Tetragonal BaCoO2H from first principles

BaCoO2H was modelled from BaVO2H (P4/mmm) by replacing V by Co.

How was it computed?
VASP relaxed the cell in PBEsol, with PBE PAW potentials (H, O, Co, Ba_sv_GW), a 520 eV cutoff, Gaussian smearing of 0.1 eV. A copy was also relaxed with the machine-learned potential MACE-MPA-0 and r2SCAN (VASP).

Computing times, on virtual CPUs of a shared Intel Xeon server
Method | k-points | One run
PBEsol (VASP) | 10×10×10 | not given
r2SCAN (VASP) | 10×10×10 | not given
SCAN+rVV10 (VASP) | 10×10×10 | not given
sX-LDA (VASP) | 6×6×6 | not given
MACE-MPA-0 | n/a | under 1 s on 1 CPU
PBEsol+DMFT (w2dynamics) | 14×14×14 | 5.2 min on 8 CPUs
One run is the wall time to compute the 5-atom cell from scratch, at fixed geometry with those k-points, plus any analysis of its bands, orbitals and charges, which differs between methods. DMFT's k-points and times are for primitive cells, which can have fewer atoms, and one run covers its bands and all the iterations of its loop.

A machine-learned potential finds that this structure, once disturbed, distorts and gains at least 34 meV per atom. The density of states is a broadened average over interpolated bands, and can be 20% or more from the value at the Fermi level itself. Bulk BaCoO2H was computed with parallel spins. At its relaxed geometry under PBEsol, the lower of two antiparallel starts ends about 115 meV per magnetic atom higher, and no other order was tried.

What does the calculation predict?
Property | Method and value
Formation energy (eV/atom) | PBEsol gives −1.433
Spin moment per atom (μB) | PBEsol gives 0.40, r2SCAN gives 0.53
Volume per atom (Å³) | PBEsol gives 11.29, MACE-MPA-0 gives 12.53
Bulk modulus (GPa) | PBEsol gives 135
Density of states at E_F (states/eV per atom) | PBEsol gives 0.62, r2SCAN gives 0.51
Shear modulus (GPa) | PBEsol gives 77

It has no band gap in PBEsol, and the states at the Fermi level are mainly Co d. The hybrid HSE06 in the program VASP has no result, as it failed a test of convergence. Dynamical mean-field theory (PBEsol+DMFT in w2dynamics; U = 8.1 eV and J = 0.88 eV on Co d; a static U of 8 eV on O p) describes the paramagnet at 600 K. Such results depend on U and J, and some true Mott insulators stay metals. The paramagnet is a bad metal, in which d electrons of Co scatter too strongly to form quasiparticles, so it has no mass enhancement. It has unscreened d moments of up to 2.0 μB.

What is known of its stability?
At 0 K, r2SCAN finds it unstable against strain.

Where are the atoms?
The crystal is tetragonal (P4/mmm). Its primitive cell in fractional coordinates:
a, b, c = 3.873, 3.873, 3.765 Å; α, β, γ = 90°, 90°, 90°
H 0.5 0.5 0
O 0 0.5 0.5
O 0.5 0 0.5
Co 0.5 0.5 0.5
Ba 0 0 0